Computed properties of Zr3CuZn2 (P4mm)

This crystal was derived from Zr3PdZn2 (P4mm) by replacing Pd by Cu.

Our DFT code relaxed the cell in r2SCAN, with our DFT code's soft PAW datasets, plane waves to 500 eV, Gaussian smearing of 0.1 eV. A copy was also relaxed with PBEsol (our DFT code).

Computing times, on virtual CPUs of a shared AMD EPYC server
Method | k-points | One run
r2SCAN (our DFT code) | 11×11×4 | 45 s on 1 CPU
PBEsol (our DFT code) | 11×11×4 | 35 s on 1 CPU
r2SCAN+D3(BJ)-ATM+SOC (our DFT code) | 11×11×4 | 2.2 min on 1 CPU
HSE06 (our DFT code) | 9×9×3 | 58 s on 4 CPUs
One run is the wall time to compute the 6-atom cell from scratch, at fixed geometry with those k-points, plus any analysis of its bands, orbitals and charges, which differs between methods.

The cell's proportions changed by 24% as it relaxed. The plasma energy is the unscreened one, from the bands' slopes on the Fermi surface, which was sampled on a fine grid of its own, and not on the k-mesh. It is not the plasmon's energy, which is shifted by transitions between bands. Among metals that have been measured, Drude fits to optical data mostly come within 10% of such values for simple and noble metals. They are up to about 40% lower for transition metals and their compounds, and lower still for strongly correlated ones. The mean over directions is a root mean square. The resistivity is only the part that phonons cause in a perfect, ordered crystal, by the Boltzmann equation with harmonic phonons and no thermal expansion. In tests, half of 74 compounds measured 1.1 to 2 times r2SCAN's value, or 1.2 to 2.1 times PBEsol's, in part from their defects. A quarter measured more, carbides often several times as much, and a few about a third less than was computed. The mean over directions is the inverse of the mean conductivity, and is near a polycrystal's value.

Property | r2SCAN | PBEsol
Formation energy (eV/atom) | −0.182 | −0.175
Volume per atom (Å³) | 18.13 | 17.53
Resistivity from phonons at 300 K (mean over directions), in μΩ cm | 58.9 | 54.6
Drude plasma energy (mean over directions), in eV | 3.16 | 3.66

It has no band gap in r2SCAN, and the states at the Fermi level are mainly Zr d. It has none in HSE06 either. VdW-DF2 in the program VASP disagrees on the volume per atom, giving 19.74 Å³.

At 0 K, r2SCAN finds no imaginary vibration in a supercell of 192 atoms.

The crystal is tetragonal (P4mm). Its primitive cell in extended XYZ format, in Å:
6
Lattice="3.1533 0 0 0 3.1533 0 0 0 10.9419" pbc="T T T"
Zn 0 0 7.866
Zn 1.577 1.577 1.765
Zr 0 0 10.907
Zr 0 0 3.661
Zr 1.577 1.577 5.87
Cu 1.577 1.577 9.098